Monoclinic CuAg3Sb4S8 from first principles

This crystal was modelled from CuSbS2 (Pnma) by replacing 75% of the Cu by Ag in an ordered pattern.

VASP relaxed the cell in HSE06, with PBE PAW potentials (S, Cu, Ag, Sb_GW), a 500 eV cutoff, Gaussian smearing of 0.02 eV, 25% exact exchange screened at 0.2 1/Å, and energies, forces and stresses corrected to twice the k-points along each axis by r2SCAN's change. A copy was also relaxed with r2SCAN (VASP) and the machine-learned potential PET-MAD-S 1.6.

Computing times, on virtual CPUs of a shared Intel Xeon server
Method | k-points | One run
HSE06 (VASP) | 3×4×1 | 6.6 min on 16 CPUs
r2SCAN (VASP) | 4×7×2 | 3 min on 16 CPUs
r2SCANh (VASP) | 2×4×1 | 2.8 min on 12 CPUs
PET-MAD-S 1.6 | n/a | under 1 s on 1 CPU
One run is the wall time to compute the 16-atom cell from scratch, at fixed geometry with those k-points, plus any analysis of its bands, orbitals and charges, which differs between methods. Semilocal runs correct the energies, forces and stresses of HSE06 (VASP) for a coarse k-mesh, and a single run's time leaves them out.

Spin-orbit coupling is left out of the properties listed below, though the crystal holds Sb. The formation energy's elemental references include the S8 molecule. The HSE06 k-mesh is coarse, which can put its gap about 0.05 eV off.

The crystal is monoclinic (Pm). Its primitive cell in extended XYZ format, in Å:
16
Lattice="6.2223 0 0.0708 0 3.8614 0 0.159 0 15.4178" pbc="T T T"
S 4.092 0.965 12.898
S 2.007 2.896 2.482
S 5.193 2.896 5.185
S 1.309 0.965 10.501
S 5.418 0.965 1.213
S 0.919 2.896 13.881
S 4.101 2.896 9.03
S 2.371 0.965 6.56
Ag 4.992 0.965 10.543
Ag 1.539 2.896 5.036
Ag 4.561 2.896 2.745
Cu 1.751 0.965 12.856
Sb 4.775 0.965 6.843
Sb 1.685 2.896 8.831
Sb 4.752 2.896 14.472
Sb 1.584 0.965 0.834

At 0 K, PET-MAD-S 1.6 finds no imaginary vibration in a supercell of 64 atoms. Its HSE06 energy of mixing from CuSbS2 and AgSbS2 in the Pnma structure is +4 meV/atom.

Property | HSE06 | r2SCAN | PET-MAD-S 1.6
Band gap (eV) | 1.76 | 1.07 | n/a
Formation energy (eV/atom) | −0.238 | −0.269 | −0.283
Volume per atom (Å³) | 23.15 | 23.03 | 23.16
Bulk modulus (GPa) | n/a | n/a | 36

In HSE06 the gap is indirect; the valence edge is mainly S p and Cu d.